Relaxed structures: Al6As5Sb

One point defect at a time was put into Al6As5Sb: Sb-on-As antisite (site 2 of 3); Sb interstitial. The perfect cell has 48 atoms. Its lattice was held, and the atoms relaxed.

A neutral Sb-on-As antisite (site 2 of 3) in Al6As5Sb (R3), 48-atom cell, relaxed in HSE06:
48
Lattice="7.0408 4.065 -6.6838 0 8.13 6.6838 7.0408 -4.065 6.6838" pbc="T T T"
Al 7.024 4.051 -6.636
As 3.507 2.01 -2.578
As 10.564 2.028 -2.537
Sb 7.059 4.066 -2.547
As 7.043 8.124 -2.548
Al 3.457 1.92 -0.11
Al 10.585 2.024 -0.052
Al 7.044 8.125 -0.065
Al 7.03 0.003 0.035
Al 7.179 4.071 0.061
Al 10.575 6.096 0.069
As 4.672 -0.004 0.842
As 11.72 0.029 0.848
As 1.176 2.019 0.817
As 8.278 2.013 0.819
Sb 4.681 4.037 0.832
As 11.732 4.035 0.827
As 8.228 6.147 0.845
As 4.727 8.17 0.813
As 8.192 10.126 0.828
Al 4.568 0.02 3.311
Al 11.608 0.019 3.322
Al 1.263 2.133 3.284
Al 8.288 2.136 3.284
Al 11.782 3.955 3.291
Al 8.087 6.121 3.312
Al 4.772 8.214 3.279
Al 8.263 10.036 3.293
Al 4.741 3.934 3.447
Sb 7.045 0.005 4.158
As 10.55 2.05 4.197
As 7.065 4.066 4.178
Sb 3.511 6.111 4.194
Sb 10.561 6.1 4.169
As 7.032 8.134 4.221
As 3.504 2.006 4.266
Al 10.497 2.145 6.68
Al 7.038 4.081 6.65
Al 7.046 0.007 6.776
Al 3.511 6.087 6.806
Al 10.558 6.125 6.789
As 8.168 2.077 7.523
As 4.726 4.068 7.517
As 8.196 6.084 7.51
Al 8.089 2.053 9.992
Al 4.775 4.161 9.984
Al 8.244 5.976 9.973
As 7.036 4.062 10.914

A neutral Sb-on-As antisite (site 2 of 3) in Al6As5Sb (R3), 48-atom cell, relaxed in PBEsol:
48
Lattice="7.0285 4.0579 -6.6741 0 8.1158 6.6741 7.0285 -4.0579 6.6741" pbc="T T T"
Al 7.012 4.044 -6.62
As 3.501 2.004 -2.581
As 10.545 2.024 -2.538
Sb 7.047 4.06 -2.546
As 7.031 8.109 -2.549
Al 3.449 1.914 -0.12
Al 10.567 2.021 -0.059
Al 7.033 8.11 -0.073
Al 7.016 0.004 0.04
Al 7.17 4.065 0.061
Al 10.557 6.086 0.078
As 4.664 -0.001 0.842
As 11.699 0.032 0.848
As 1.175 2.016 0.814
As 8.267 2.007 0.816
Sb 4.671 4.027 0.83
As 11.71 4.026 0.826
As 8.213 6.141 0.846
As 4.722 8.157 0.81
As 8.176 10.106 0.827
Al 4.557 0.022 3.306
Al 11.584 0.02 3.318
Al 1.265 2.131 3.276
Al 8.278 2.134 3.275
Al 11.761 3.943 3.285
Al 8.068 6.113 3.308
Al 4.769 8.2 3.271
Al 8.249 10.015 3.288
Al 4.732 3.921 3.445
Sb 7.033 0.005 4.151
As 10.531 2.046 4.199
As 7.053 4.058 4.169
Sb 3.505 6.1 4.188
Sb 10.542 6.089 4.162
As 7.019 8.121 4.225
As 3.495 2 4.272
Al 7.026 4.074 6.634
Al 10.477 2.144 6.675
Al 7.034 0.008 6.767
Al 3.505 6.077 6.798
Al 10.539 6.116 6.781
As 8.152 2.076 7.514
As 4.721 4.062 7.505
As 8.181 6.073 7.498
Al 8.072 2.052 9.978
Al 4.77 4.155 9.968
Al 8.228 5.961 9.957
As 7.024 4.055 10.908

A neutral Sb-on-As antisite (site 2 of 3) in Al6As5Sb (R3), 48-atom cell, relaxed in r2SCAN:
48
Lattice="7.0362 4.0623 -6.6871 0 8.1246 6.6871 7.0362 -4.0623 6.6871" pbc="T T T"
Al 7.019 4.048 -6.644
As 3.505 2.009 -2.576
As 10.556 2.027 -2.535
Sb 7.054 4.063 -2.547
As 7.038 8.119 -2.547
Al 3.453 1.917 -0.108
Al 7.039 8.12 -0.064
Al 7.025 0.003 0.03
Al 10.578 2.023 -0.05
Al 7.178 4.068 0.062
Al 10.569 6.092 0.065
As 4.67 -0.005 0.842
As 11.713 0.028 0.849
As 1.173 2.017 0.819
As 8.273 2.01 0.821
Sb 4.678 4.035 0.834
As 11.725 4.033 0.828
As 8.224 6.143 0.846
As 4.723 8.165 0.815
As 8.186 10.12 0.829
Al 4.563 0.018 3.31
Al 11.598 0.018 3.321
Al 1.261 2.132 3.285
Al 8.283 2.137 3.284
Al 11.776 3.952 3.29
Al 8.08 6.116 3.312
Al 4.768 8.212 3.28
Al 8.26 10.029 3.293
Al 4.741 3.931 3.451
Sb 7.04 0.004 4.161
As 10.544 2.049 4.197
As 7.061 4.064 4.185
Sb 3.508 6.107 4.198
Sb 10.554 6.096 4.172
As 7.027 8.129 4.221
As 3.502 2.004 4.269
Al 10.489 2.146 6.678
Al 7.032 4.079 6.657
Al 7.041 0.006 6.78
Al 3.508 6.082 6.81
Al 10.551 6.121 6.793
As 8.163 2.075 7.527
As 4.722 4.065 7.524
As 8.191 6.081 7.514
Al 8.082 2.051 9.994
Al 4.771 4.161 9.989
Al 8.241 5.97 9.975
As 7.032 4.06 10.918

A neutral Sb interstitial in Al6As5Sb (R3), 48-atom cell, spin-polarized, relaxed in HSE06:
49
Lattice="7.0408 4.065 -6.6838 0 8.13 6.6838 7.0408 -4.065 6.6838" pbc="T T T"
Al 8.193 6.231 -3.175
As 3.606 2.058 -2.647
As 10.611 2.08 -2.586
Sb 7.039 4.007 -2.464
As 7.017 8.241 -2.495
Al 3.998 2.012 -0.246
Al 10.601 2.08 -0.099
Al 3.548 6.076 -0.006
Al 10.508 6.209 0.027
Al 7.011 8.1 -0.045
Al 7.089 4.039 0.133
As 5.005 -0.058 0.763
As 11.59 -0.054 0.754
As 8.319 2.025 0.824
As 4.75 4.071 0.839
As 11.599 4.173 0.781
As 8.181 6.127 0.802
As 4.73 8.084 0.821
As 8.202 10.074 0.79
Sb 2.183 0.959 1.225
Al 4.58 0.076 3.226
Al 11.67 0.057 3.212
Al 11.806 3.961 3.235
Al 8.343 2.136 3.288
Al 4.761 3.971 3.304
Al 8.125 6.12 3.263
Al 4.844 8.228 3.273
Al 8.32 10.073 3.253
Sb 7.058 0.029 4.143
As 7.074 4.071 4.125
Sb 10.587 6.099 4.131
As 10.613 2.042 4.185
As 3.527 2.084 4.227
Sb 3.561 6.134 4.158
As 7.124 8.143 4.179
Al 7.048 4.061 6.612
Al 6.914 0.179 6.735
Al 10.538 5.991 6.744
Al 13.938 8.039 6.695
Al 7.293 8.068 6.66
Al 3.574 6.134 6.775
As 8.235 2.086 7.512
As 4.743 4.097 7.514
As 8.252 5.989 7.538
As 6.927 -1.882 7.977
Al 8.132 2.099 9.986
Al 4.797 4.185 9.978
Al 8.299 6.002 10.015
As 7.064 4.099 10.909

A neutral Sb interstitial in Al6As5Sb (R3), 48-atom cell, spin-polarized, relaxed in PBEsol:
49
Lattice="7.0285 4.0579 -6.6741 0 8.1158 6.6741 7.0285 -4.0579 6.6741" pbc="T T T"
Al 8.195 6.225 -3.158
As 3.596 2.065 -2.652
As 10.597 2.076 -2.587
Sb 7.029 3.998 -2.455
As 7.009 8.236 -2.498
Al 3.966 2.012 -0.249
Al 10.591 2.078 -0.108
Al 6.993 8.075 -0.054
Al 3.544 6.066 -0.001
Al 10.485 6.209 0.039
Al 7.068 4.017 0.143
As 11.569 -0.056 0.742
As 4.995 -0.045 0.759
As 8.315 2.016 0.825
As 4.729 4.061 0.845
As 11.581 4.169 0.771
As 8.159 6.109 0.799
As 4.722 8.067 0.823
As 8.186 10.051 0.779
Sb 2.169 0.931 1.254
Al 4.56 0.081 3.214
Al 11.654 0.067 3.196
Al 11.797 3.937 3.215
Al 8.311 10.057 3.239
Al 8.336 2.13 3.285
Al 4.754 3.963 3.303
Al 8.109 6.114 3.256
Al 4.84 8.222 3.271
Sb 7.039 0.028 4.135
As 7.066 4.063 4.111
Sb 10.575 6.08 4.114
As 10.6 2.039 4.187
As 3.53 2.08 4.237
Sb 3.561 6.128 4.157
As 7.115 8.136 4.175
Al 7.031 4.049 6.59
Al 7.289 8.055 6.648
Al 6.917 0.165 6.731
Al 10.516 5.971 6.725
Al 13.927 8.034 6.688
Al 3.565 6.134 6.773
As 8.223 2.085 7.498
As 4.738 4.098 7.503
As 8.231 5.972 7.523
As 6.857 -1.884 8.003
Al 8.124 2.105 9.966
Al 4.796 4.177 9.964
Al 8.282 5.993 9.993
As 7.056 4.096 10.898

A neutral Sb interstitial in Al6As5Sb (R3), 48-atom cell, spin-polarized, relaxed in r2SCAN:
49
Lattice="7.0362 4.0623 -6.6871 0 8.1246 6.6871 7.0362 -4.0623 6.6871" pbc="T T T"
Al 8.188 6.222 -3.2
As 3.603 2.053 -2.648
As 10.602 2.08 -2.583
Sb 7.035 4.002 -2.466
As 7.013 8.227 -2.495
Al 4.012 2.014 -0.254
Al 10.589 2.078 -0.098
Al 3.546 6.071 -0.009
Al 10.499 6.207 0.025
Al 7.007 8.095 -0.046
Al 7.088 4.042 0.131
As 5.003 -0.064 0.765
As 11.585 -0.052 0.759
As 8.31 2.025 0.825
As 4.751 4.07 0.84
As 11.582 4.173 0.787
As 8.177 6.127 0.807
As 4.728 8.077 0.819
As 8.199 10.062 0.796
Sb 2.189 0.973 1.205
Al 4.573 0.077 3.227
Al 11.656 0.052 3.215
Al 11.794 3.965 3.242
Al 8.337 2.135 3.287
Al 4.76 3.965 3.305
Al 8.116 6.111 3.265
Al 4.841 8.221 3.269
Al 8.311 10.053 3.259
Sb 7.053 0.028 4.146
As 7.069 4.066 4.131
Sb 10.576 6.101 4.141
As 10.605 2.04 4.187
As 3.522 2.085 4.232
Sb 3.556 6.128 4.16
As 7.115 8.129 4.185
Al 7.047 4.061 6.618
Al 6.899 0.193 6.735
Al 13.936 8.039 6.702
Al 7.287 8.061 6.665
Al 10.534 5.99 6.753
Al 3.575 6.12 6.776
As 8.23 2.086 7.519
As 4.745 4.091 7.521
As 8.249 5.987 7.547
As 6.931 -1.866 7.962
Al 8.121 2.092 9.991
Al 4.794 4.186 9.984
Al 8.293 5.993 10.023
As 7.058 4.092 10.918
